Relaxed structures: Cu9Al2Ge

In Cu9Al2Ge, one Ge atom in 4 was replaced by In or Sb. All runs used one cell of 48 atoms, in which the atoms and the lattice relaxed.

Cu9Al2Ge (P4/mmm), relaxed in r2SCAN (our DFT code):
{"group": "P4/mmm", "cell": {"a": 3.643, "c": 10.993}, "sites": [["Al", "2h", 0.5, 0.5, 0.3343], ["Cu", "1a", 0, 0, 0], ["Cu", "2e", 0, 0.5, 0.5], ["Cu", "2g", 0, 0, 0.3327], ["Cu", "4i", 0, 0.5, 0.1675], ["Ge", "1c", 0.5, 0.5, 0]]}

Cu9Al2Ge (P4/mmm), relaxed in PBEsol (our DFT code):
{"group": "P4/mmm", "cell": {"a": 3.633, "c": 10.945}, "sites": [["Al", "2h", 0.5, 0.5, 0.3342], ["Cu", "1a", 0, 0, 0], ["Cu", "2e", 0, 0.5, 0.5], ["Cu", "2g", 0, 0, 0.3327], ["Cu", "4i", 0, 0.5, 0.1673], ["Ge", "1c", 0.5, 0.5, 0]]}

Cu9Al2Ge (P4/mmm), relaxed in vdW-DF2 (VASP):
{"group": "P4/mmm", "cell": {"a": 3.8, "c": 11.533}, "sites": [["Al", "2h", 0.5, 0.5, 0.336], ["Cu", "1a", 0, 0, 0], ["Cu", "2e", 0, 0.5, 0.5], ["Cu", "2g", 0, 0, 0.3363], ["Cu", "4i", 0, 0.5, 0.1745], ["Ge", "1c", 0.5, 0.5, 0]]}

Cu9Al2Ge (P4/mmm), relaxed in r2SCAN+rVV10 (our DFT code):
{"group": "P4/mmm", "cell": {"a": 3.63, "c": 10.951}, "sites": [["Al", "2h", 0.5, 0.5, 0.3342], ["Cu", "1a", 0, 0, 0], ["Cu", "2e", 0, 0.5, 0.5], ["Cu", "2g", 0, 0, 0.3326], ["Cu", "4i", 0, 0.5, 0.1673], ["Ge", "1c", 0.5, 0.5, 0]]}

In substituting for Ge in Cu9Al2Ge (P4/mmm), 1 in 4, relaxed in r2SCAN (our DFT code):
{"group": "I4/mmm", "cell": {"a": 7.371, "c": 21.703}, "sites": [["Al", "4e", 0, 0, 0.1677], ["Al", "4e", 0, 0, 0.3344], ["Al", "8g", 0, 0.5, 0.1689], ["Cu", "8h", 0.2439, 0.2439, 0], ["Cu", "16m", 0.2494, 0.2494, 0.1673], ["Cu", "16n", 0, 0.2485, 0.2505], ["Cu", "16n", 0, 0.249, 0.085], ["Cu", "16n", 0, 0.2571, 0.4144], ["Ge", "2a", 0, 0, 0], ["Ge", "4c", 0, 0.5, 0], ["In", "2b", 0, 0, 0.5]]}

In substituting for Ge in Cu9Al2Ge (P4/mmm), 1 in 4, relaxed in PBEsol (our DFT code):
{"group": "I4/mmm", "cell": {"a": 7.337, "c": 21.692}, "sites": [["Al", "4e", 0, 0, 0.1676], ["Al", "4e", 0, 0, 0.3342], ["Al", "8g", 0, 0.5, 0.1686], ["Cu", "8h", 0.2441, 0.2441, 0], ["Cu", "16m", 0.2495, 0.2495, 0.1672], ["Cu", "16n", 0, 0.2488, 0.2504], ["Cu", "16n", 0, 0.2489, 0.0848], ["Cu", "16n", 0, 0.2567, 0.4146], ["Ge", "2a", 0, 0, 0], ["Ge", "4c", 0, 0.5, 0], ["In", "2b", 0, 0, 0.5]]}

In substituting for Ge in Cu9Al2Ge (P4/mmm), 1 in 4, relaxed in vdW-DF2 (VASP):
{"group": "I4/mmm", "cell": {"a": 7.708, "c": 22.623}, "sites": [["Al", "4e", 0, 0, 0.1686], ["Al", "4e", 0, 0, 0.3324], ["Al", "8g", 0, 0.5, 0.1693], ["Cu", "8h", 0.2433, 0.2433, 0], ["Cu", "16m", 0.2497, 0.2497, 0.1689], ["Cu", "16n", 0, 0.2492, 0.2503], ["Cu", "16n", 0, 0.2492, 0.0884], ["Cu", "16n", 0, 0.2545, 0.4113], ["Ge", "2a", 0, 0, 0], ["Ge", "4c", 0, 0.5, 0], ["In", "2b", 0, 0, 0.5]]}

In substituting for Ge in Cu9Al2Ge (P4/mmm), 1 in 4, relaxed in r2SCAN+rVV10 (our DFT code):
{"group": "I4/mmm", "cell": {"a": 7.343, "c": 21.629}, "sites": [["Al", "4e", 0, 0, 0.1676], ["Al", "4e", 0, 0, 0.3345], ["Al", "8g", 0, 0.5, 0.1689], ["Cu", "8h", 0.244, 0.244, 0], ["Cu", "16m", 0.2494, 0.2494, 0.1672], ["Cu", "16n", 0, 0.2485, 0.2505], ["Cu", "16n", 0, 0.249, 0.0848], ["Cu", "16n", 0, 0.257, 0.4145], ["Ge", "2a", 0, 0, 0], ["Ge", "4c", 0, 0.5, 0], ["In", "2b", 0, 0, 0.5]]}

Sb substituting for Ge in Cu9Al2Ge (P4/mmm), 1 in 4, relaxed in r2SCAN (our DFT code):
{"group": "I4/mmm", "cell": {"a": 7.32, "c": 22.078}, "sites": [["Al", "4e", 0, 0, 0.1677], ["Al", "4e", 0, 0, 0.3322], ["Al", "8g", 0, 0.5, 0.1687], ["Cu", "8h", 0.2437, 0.2437, 0], ["Cu", "16m", 0.2498, 0.2498, 0.1672], ["Cu", "16n", 0, 0.2493, 0.0847], ["Cu", "16n", 0, 0.2494, 0.2499], ["Cu", "16n", 0, 0.256, 0.4138], ["Ge", "2a", 0, 0, 0], ["Ge", "4c", 0, 0.5, 0], ["Sb", "2b", 0, 0, 0.5]]}

Sb substituting for Ge in Cu9Al2Ge (P4/mmm), 1 in 4, relaxed in PBEsol (our DFT code):
{"group": "I4/mmm", "cell": {"a": 7.298, "c": 22.001}, "sites": [["Al", "4e", 0, 0, 0.1676], ["Al", "4e", 0, 0, 0.3323], ["Al", "8g", 0, 0.5, 0.1686], ["Cu", "8h", 0.2439, 0.2439, 0], ["Cu", "16m", 0.2498, 0.2498, 0.1672], ["Cu", "16n", 0, 0.2493, 0.0846], ["Cu", "16n", 0, 0.2494, 0.2499], ["Cu", "16n", 0, 0.2559, 0.4139], ["Ge", "2a", 0, 0, 0], ["Ge", "4c", 0, 0.5, 0], ["Sb", "2b", 0, 0, 0.5]]}

Sb substituting for Ge in Cu9Al2Ge (P4/mmm), 1 in 4, relaxed in vdW-DF2 (VASP):
{"group": "I4/mmm", "cell": {"a": 7.632, "c": 23.213}, "sites": [["Al", "4e", 0, 0, 0.1685], ["Al", "4e", 0, 0, 0.3311], ["Al", "8g", 0, 0.5, 0.1693], ["Cu", "8h", 0.2417, 0.2417, 0], ["Cu", "16m", 0.2498, 0.2498, 0.1692], ["Cu", "16n", 0, 0.2494, 0.0886], ["Cu", "16n", 0, 0.2497, 0.2498], ["Cu", "16n", 0, 0.2551, 0.4099], ["Ge", "2a", 0, 0, 0], ["Ge", "4c", 0, 0.5, 0], ["Sb", "2b", 0, 0, 0.5]]}

Sb substituting for Ge in Cu9Al2Ge (P4/mmm), 1 in 4, relaxed in r2SCAN+rVV10 (our DFT code):
{"group": "I4/mmm", "cell": {"a": 7.293, "c": 22.003}, "sites": [["Al", "4e", 0, 0, 0.1677], ["Al", "4e", 0, 0, 0.3323], ["Al", "8g", 0, 0.5, 0.1687], ["Cu", "8h", 0.2438, 0.2438, 0], ["Cu", "16m", 0.2498, 0.2498, 0.1671], ["Cu", "16n", 0, 0.2493, 0.0846], ["Cu", "16n", 0, 0.2494, 0.2499], ["Cu", "16n", 0, 0.256, 0.4139], ["Ge", "2a", 0, 0, 0], ["Ge", "4c", 0, 0.5, 0], ["Sb", "2b", 0, 0, 0.5]]}
